Computed properties of InBP2 (C2/m)

This crystal was modelled from AlBN2 (C2/m; itself made from BN by substitution) by replacing N by Sb, then replacing Sb by P, then replacing Al by In.

Method
GPAW relaxed the cell in PBE, with GPAW's PBE PAW data sets, plane waves to 550 eV, Gaussian smearing of 0.1 eV.

Computing times, on virtual CPUs of a shared server
Method | k-points | One run
PBE (GPAW) | 11×7×11 | 5 min on 8 CPUs
SCAN (VASP) | 11×7×11 | not given
One run is the wall time to compute the 8-atom cell from scratch, at fixed geometry with those k-points, plus any analysis of its bands, orbitals and charges, which differs between methods.

An atom moved by 1.0 Å as the cell relaxed, so its bonds may not be those that it was built with. The cell's proportions changed by 30% as it relaxed. A machine-learned potential finds that this structure, once disturbed, distorts and gains at least 9 meV per atom. The density of states is a broadened average over interpolated bands, and can be 20% or more from the value at the Fermi level itself. The formation energy's elemental references include orthorhombic P.

Properties
Formation energy (eV/atom): PBE gives −0.001
Volume per atom (Å³): PBE gives 17.19
Density of states at E_F (states/eV per atom): PBE gives 0.24

It has no band gap in PBE. The machine-learned potential PET-MAD-S 1.6 has no result, as it relaxes the crystal to another structure.

Structure
The crystal is monoclinic (C2/m). Its primitive cell in POSCAR format:
InBP2
1.0
0 3.2546 0
-2.6925 0 8.3456
6.2483 -1.6273 -3.6769
B P In
2 4 2
Direct
0.6866 0.6795 0.3732
0.3134 0.3205 0.6268
0.8885 0.3236 0.7771
0.6756 0.4452 0.3512
0.3244 0.5548 0.6488
0.1115 0.6764 0.2229
0.077 0.9398 0.154
0.923 0.0602 0.846